Relaxed structures: In2GaAlO6

Biaxial strain was applied to In2GaAlO6 in the (100) plane. Positive strain is tensile. Indices refer to the conventional cell of the ordered crystal (Cm). The atoms and the rest of the lattice relaxed, so that the only stress is the imposed one.

In2GaAlO6 (Cm), relaxed in PBE (VASP):
{"group": "Cm", "cell": {"a": 12.625, "b": 3.238, "c": 6.03, "beta": 98.16}, "sites": [["Al", "2a", 0.4052, 0.5, 0.1898], ["Ga", "2a", 0.3448, 0, 0.676], ["In", "2a", 0.0717, 0, 0.8374], ["In", "2a", 0.1537, 0.5, 0.3575], ["O", "2a", 0.1688, 0, 0.133], ["O", "2a", 0.187, 0, 0.6063], ["O", "2a", 0.3342, 0.5, 0.4293], ["O", "2a", 0.3584, 0.5, 0.8897], ["O", "2a", 0.4774, 0, 0.2075], ["O", "2a", 0.4987, 0, 0.6735]]}

In2GaAlO6 (Cm), -0.5% biaxial strain in the (100) plane, relaxed in PBE (VASP):
{"group": "Cm", "cell": {"a": 12.679, "b": 3.222, "c": 5.999, "beta": 97.85}, "sites": [["Al", "2a", 0.0946, 0, 0.8103], ["Ga", "2a", 0.1553, 0.5, 0.3242], ["In", "2a", 0.3462, 0, 0.6415], ["In", "2a", 0.4289, 0.5, 0.1616], ["O", "2a", 0.0015, 0.5, 0.328], ["O", "2a", 0.022, 0.5, 0.794], ["O", "2a", 0.142, 0, 0.1102], ["O", "2a", 0.1659, 0, 0.5706], ["O", "2a", 0.3128, 0.5, 0.3921], ["O", "2a", 0.3309, 0.5, 0.8675]]}

In2GaAlO6 (Cm), +0.5% biaxial strain in the (100) plane, relaxed in PBE (VASP):
{"group": "Cm", "cell": {"a": 12.571, "b": 3.254, "c": 6.06, "beta": 98.46}, "sites": [["Al", "2a", 0.4049, 0.5, 0.1897], ["Ga", "2a", 0.3449, 0, 0.6762], ["In", "2a", 0.0722, 0, 0.8366], ["In", "2a", 0.1536, 0.5, 0.3566], ["O", "2a", 0.1685, 0, 0.1335], ["O", "2a", 0.1868, 0, 0.6048], ["O", "2a", 0.3344, 0.5, 0.4291], ["O", "2a", 0.3588, 0.5, 0.8895], ["O", "2a", 0.4768, 0, 0.209], ["O", "2a", 0.4991, 0, 0.6749]]}

In2GaAlO6 (Cm), +1% biaxial strain in the (100) plane, relaxed in PBE (VASP):
{"group": "Cm", "cell": {"a": 12.519, "b": 3.271, "c": 6.09, "beta": 98.76}, "sites": [["Al", "2a", 0.0953, 0, 0.8102], ["Ga", "2a", 0.155, 0.5, 0.3234], ["In", "2a", 0.3464, 0, 0.6445], ["In", "2a", 0.4272, 0.5, 0.1644], ["O", "2a", 0.0007, 0.5, 0.3235], ["O", "2a", 0.0238, 0.5, 0.7896], ["O", "2a", 0.1409, 0, 0.1105], ["O", "2a", 0.1655, 0, 0.5711], ["O", "2a", 0.3134, 0.5, 0.3968], ["O", "2a", 0.3318, 0.5, 0.8661]]}

In2GaAlO6 (Cm), +1% biaxial strain in the (100) plane, other dimensions held, relaxed in PBE (VASP):
{"group": "Cm", "cell": {"a": 12.627, "b": 3.271, "c": 6.09, "beta": 98.24}, "sites": [["Al", "2a", 0.0943, 0, 0.8099], ["Ga", "2a", 0.155, 0.5, 0.3227], ["In", "2a", 0.3456, 0, 0.6449], ["In", "2a", 0.4277, 0.5, 0.1651], ["O", "2a", 0.0012, 0.5, 0.323], ["O", "2a", 0.0233, 0.5, 0.7897], ["O", "2a", 0.1409, 0, 0.1096], ["O", "2a", 0.1657, 0, 0.5715], ["O", "2a", 0.3129, 0.5, 0.3963], ["O", "2a", 0.3334, 0.5, 0.8673]]}
